Relaxed structures: NiCu

Hydrostatic pressure was applied to NiCu. The atoms and the lattice relaxed at each pressure.

NiCu (Cmmm), at 3 GPa, relaxed in PBE (Quantum ESPRESSO):
{"group": "Cmmm", "cell": {"a": 2.603, "b": 4.136, "c": 4.152}, "sites": [["Cu", "2c", 0, 0.5, 0.5], ["Ni", "2a", 0, 0, 0]]}

NiCu (Cmmm), at 6 GPa, relaxed in PBE (Quantum ESPRESSO):
{"group": "Cmmm", "cell": {"a": 2.594, "b": 4.111, "c": 4.127}, "sites": [["Cu", "2c", 0, 0.5, 0.5], ["Ni", "2a", 0, 0, 0]]}

NiCu (Cmmm), at 9 GPa, relaxed in PBE (Quantum ESPRESSO):
{"group": "Cmmm", "cell": {"a": 2.585, "b": 4.088, "c": 4.103}, "sites": [["Cu", "2c", 0, 0.5, 0.5], ["Ni", "2a", 0, 0, 0]]}

NiCu (Cmmm), at 12 GPa, relaxed in PBE (Quantum ESPRESSO):
{"group": "Cmmm", "cell": {"a": 2.577, "b": 4.069, "c": 4.083}, "sites": [["Cu", "2c", 0, 0.5, 0.5], ["Ni", "2a", 0, 0, 0]]}
